YTiBr6 (Fm-3m)

This crystal was built from YTiF6 (Fm-3m) by replacing F by Br.

How was it computed?
VASP relaxed the cell in r2SCAN, with PBE PAW potentials (Ti_sv, Br, Y_sv), a 520 eV cutoff, Gaussian smearing of 0.1 eV. A copy was also relaxed with PBEsol (VASP) and the machine-learned potential SevenNet-l3i5.

Computing times, on virtual CPUs of a shared Intel Xeon server
Method | k-points | One run
r2SCAN (VASP) | 7×7×7 | not given
r2SCAN (GPAW) | 7×7×7 | 7.7 min on 8 CPUs
PBEsol (VASP) | 7×7×7 | not given
SCAN+rVV10 (VASP) | 7×7×7 | not given
revTPSS (VASP) | 7×7×7 | not given
SevenNet-l3i5 | n/a | under 1 s on 1 CPU
PBEsol+DMFT (w2dynamics) | 6×6×6 | not given
One run is the wall time to compute the 8-atom cell from scratch, at fixed geometry with those k-points, plus any analysis of its bands, orbitals and charges, which differs between methods. DMFT's k-points and times are for primitive cells, which can have fewer atoms, and one run covers its bands and all the iterations of its loop.

A machine-learned potential finds that this structure, once disturbed, distorts and gains at least 63 meV per atom. r2SCAN often misses the gap of magnetic compounds like this one. The formation energy's elemental references include the Br2 molecule. The density of states is a broadened average over interpolated bands, and can be 20% or more from the value at the Fermi level itself. The spins were started parallel, and another order may lie lower.

Where are the atoms?
data_YTiBr6
_symmetry_space_group_name_H-M 'Fm-3m'
_symmetry_Int_Tables_number 225
_cell_length_a 10.687
_cell_length_b 10.687
_cell_length_c 10.687
_cell_angle_alpha 90
_cell_angle_beta 90
_cell_angle_gamma 90
loop_
_atom_site_label
_atom_site_fract_x
_atom_site_fract_y
_atom_site_fract_z
Br1 0 0 0.2594
Ti1 0 0 0.5
Y1 0 0 0

What does the calculation predict?
Property | r2SCAN | PBEsol | SevenNet-l3i5
Formation energy (eV/atom) | −1.750 | −1.548 | −1.543
Spin moment per atom (μB) | 0.13 | 0.13 | n/a
Volume per atom (Å³) | 38.14 | 36.85 | 39.17
Bulk modulus (GPa) | n/a | n/a | 31
Density of states at E_F (states/eV per atom) | 0.76 | 0.65 | n/a

It has no band gap in r2SCAN, and the states at the Fermi level are mainly Ti d. The hybrid HSE06 in the program VASP has no result, as it failed a test of convergence. Dynamical mean-field theory (PBEsol+DMFT in w2dynamics; U = 4.6 eV and J = 0.57 eV on Ti d; a static U of 3 eV on Br p) describes the paramagnet at 600 K. Such results depend on U and J, and a gap is typically 0.6 eV off. The paramagnet is an insulator, whose states are 82% Ti d just below the gap and 87% just above. It has a gap of about 0.6 eV and unscreened d moments of up to 1.0 μB.

What is known of its stability?
At 0 K, SevenNet-l3i5 finds a vibration that is very soft or unstable.